Computed properties of Ga5Al3P4As4 (Cm)

Ga5Al3P4As4 was modelled from In5Al3P4As4 (Cm; itself made from In2PAs by substitution) by replacing In by Ga.

Our DFT code relaxed the cell in PBEsol, with our DFT code's soft PAW datasets, plane waves to 420 eV, Gaussian smearing of 0.02 eV. That geometry also served for the hybrid HSE06 (VASP). A copy was also relaxed with the machine-learned potential SevenNet-l3i5+D3(BJ).

Computing times, on virtual CPUs of a shared Intel Xeon (Granite Rapids) server
Method | k-points | One run
PBEsol (our DFT code) | 6×3×2 | 3.8 min on 1 CPU
r2SCAN (our DFT code) | 6×3×2 | 2.9 min on 1 CPU
HSE06 (VASP) | 4×2×1 | not given
SevenNet-l3i5+D3(BJ) | n/a | under 1 s on 1 CPU
One run is the wall time to compute the 16-atom cell from scratch, at fixed geometry with those k-points, plus any analysis of its bands, orbitals and charges, which differs between methods.

The formation energy's elemental references include orthorhombic P.

Band gap (eV): PBEsol gives 1.25, HSE06 gives 2.03
Formation energy (eV/atom): PBEsol gives −0.407, SevenNet-l3i5+D3(BJ) gives −0.421
Volume per atom (Å³): PBEsol gives 21.45, SevenNet-l3i5+D3(BJ) gives 21.31
Bulk modulus (GPa): PBEsol gives 78, SevenNet-l3i5+D3(BJ) gives 76

In PBEsol the gap is indirect. r2SCAN in our DFT code disagrees on the formation energy, giving −0.557 eV/atom.

At 0 K, PBEsol finds no imaginary vibration at the zone centre.

The crystal is monoclinic (Cm). Its primitive cell in fractional coordinates:
a, b, c = 3.933, 8.78, 10.397 Å; α, β, γ = 85.21°, 100.9°, 102.94°
Al 0.2506 0.7551 0.7461
Al 0.0007 0.0044 0.997
Al 0.625 0.3708 0.8791
P 0.8438 0.9067 0.7809
P 0.3435 0.4056 0.2815
P 0.0931 0.6554 0.5309
P 0.5941 0.1556 0.0326
As 0.9685 0.781 0.156
As 0.4692 0.2823 0.656
As 0.219 0.5323 0.9056
As 0.7185 0.0309 0.4061
Ga 0.7511 0.2542 0.2481
Ga 0.8745 0.1215 0.6274
Ga 0.3743 0.62 0.1287
Ga 0.124 0.87 0.3779
Ga 0.5002 0.5041 0.4962